Relaxed structures: Ti3VO8

Biaxial strain was applied to Ti3VO8 in the (100) plane. Positive strain is tensile. Indices refer to the conventional cell of the ordered crystal (Immm). On the tetragonal axes of the simpler crystal in which Ti and V aren't told apart, (100) is of the type {001}. The atoms and the rest of the lattice relaxed, so that the only stress is the imposed one.

Ti3VO8 (Immm), -1.5% biaxial strain in the (100) plane, spin-polarized, relaxed in r2SCAN (VASP):
{"group": "Immm", "cell": {"a": 5.992, "b": 6.346, "c": 6.378}, "sites": [["O", "4g", 0, 0.1949, 0], ["O", "4h", 0, 0.2971, 0.5], ["O", "8m", 0.2495, 0.5, 0.1965], ["Ti", "2d", 0, 0.5, 0], ["Ti", "4e", 0.2477, 0, 0], ["V", "2c", 0, 0, 0.5]]}

Ti3VO8 (Immm), -1.5% biaxial strain in the (100) plane, spin-polarized, relaxed in PBEsol (VASP):
{"group": "Immm", "cell": {"a": 5.896, "b": 6.364, "c": 6.392}, "sites": [["O", "4g", 0, 0.1972, 0], ["O", "4h", 0, 0.3007, 0.5], ["O", "8m", 0.2441, 0, 0.305], ["Ti", "2d", 0, 0.5, 0], ["Ti", "4e", 0.2497, 0, 0], ["V", "2c", 0, 0, 0.5]]}

Ti3VO8 (Immm), -0.75% biaxial strain in the (100) plane, spin-polarized, relaxed in r2SCAN (VASP):
{"group": "Immm", "cell": {"a": 5.956, "b": 6.395, "c": 6.426}, "sites": [["O", "4g", 0, 0.1949, 0], ["O", "4h", 0, 0.2972, 0.5], ["O", "8m", 0.2497, 0.5, 0.1965], ["Ti", "2d", 0, 0.5, 0], ["Ti", "4e", 0.2479, 0, 0], ["V", "2c", 0, 0, 0.5]]}

Ti3VO8 (Immm), -0.75% biaxial strain in the (100) plane, spin-polarized, relaxed in PBEsol (VASP):
{"group": "Immm", "cell": {"a": 5.863, "b": 6.413, "c": 6.441}, "sites": [["O", "4g", 0, 0.1972, 0], ["O", "4h", 0, 0.3008, 0.5], ["O", "8m", 0.244, 0, 0.3051], ["Ti", "2d", 0, 0.5, 0], ["Ti", "4e", 0.2497, 0, 0], ["V", "2c", 0, 0, 0.5]]}

Ti3VO8 (Immm), +0.75% biaxial strain in the (100) plane, spin-polarized, relaxed in r2SCAN (VASP):
{"group": "Immm", "cell": {"a": 5.889, "b": 6.491, "c": 6.524}, "sites": [["O", "4g", 0, 0.1948, 0], ["O", "4h", 0, 0.2978, 0.5], ["O", "8m", 0.2499, 0, 0.3038], ["Ti", "2d", 0, 0.5, 0], ["Ti", "4e", 0.2482, 0, 0], ["V", "2c", 0, 0, 0.5]]}

Ti3VO8 (Immm), +0.75% biaxial strain in the (100) plane, spin-polarized, relaxed in PBEsol (VASP):
{"group": "Immm", "cell": {"a": 5.803, "b": 6.509, "c": 6.538}, "sites": [["O", "4g", 0, 0.1968, 0], ["O", "4h", 0, 0.3013, 0.5], ["O", "8m", 0.2439, 0, 0.3057], ["Ti", "2d", 0, 0.5, 0], ["Ti", "4e", 0.2497, 0, 0], ["V", "2c", 0, 0, 0.5]]}

Ti3VO8 (Immm), +1.5% biaxial strain in the (100) plane, spin-polarized, relaxed in r2SCAN (VASP):
{"group": "Immm", "cell": {"a": 5.859, "b": 6.54, "c": 6.572}, "sites": [["O", "4g", 0, 0.1946, 0], ["O", "4h", 0, 0.2983, 0.5], ["O", "8m", 0.2496, 0, 0.3041], ["Ti", "2d", 0, 0.5, 0], ["Ti", "4e", 0.2483, 0, 0], ["V", "2c", 0, 0, 0.5]]}

Ti3VO8 (Immm), +1.5% biaxial strain in the (100) plane, spin-polarized, relaxed in PBEsol (VASP):
{"group": "Immm", "cell": {"a": 5.776, "b": 6.558, "c": 6.587}, "sites": [["O", "4g", 0, 0.1965, 0], ["O", "4h", 0, 0.3017, 0.5], ["O", "8m", 0.2438, 0, 0.3061], ["Ti", "2d", 0, 0.5, 0], ["Ti", "4e", 0.2497, 0, 0], ["V", "2c", 0, 0, 0.5]]}

Ti3VO8 (Immm), +1.5% biaxial strain in the (100) plane, other dimensions held, spin-polarized, relaxed in r2SCAN (VASP):
{"group": "Immm", "cell": {"a": 5.922, "b": 6.54, "c": 6.572}, "sites": [["O", "4g", 0, 0.1939, 0], ["O", "4h", 0, 0.2984, 0.5], ["O", "8m", 0.25, 0.5, 0.1954], ["Ti", "2d", 0, 0.5, 0], ["Ti", "4e", 0.248, 0, 0], ["V", "2c", 0, 0, 0.5]]}

Ti3VO8 (Immm), +1.5% biaxial strain in the (100) plane, other dimensions held, spin-polarized, relaxed in PBEsol (VASP):
{"group": "Immm", "cell": {"a": 5.831, "b": 6.558, "c": 6.587}, "sites": [["O", "4g", 0, 0.196, 0], ["O", "4h", 0, 0.3024, 0.5], ["O", "8m", 0.2439, 0, 0.3067], ["Ti", "2d", 0, 0.5, 0], ["Ti", "4e", 0.2496, 0, 0], ["V", "2c", 0, 0, 0.5]]}
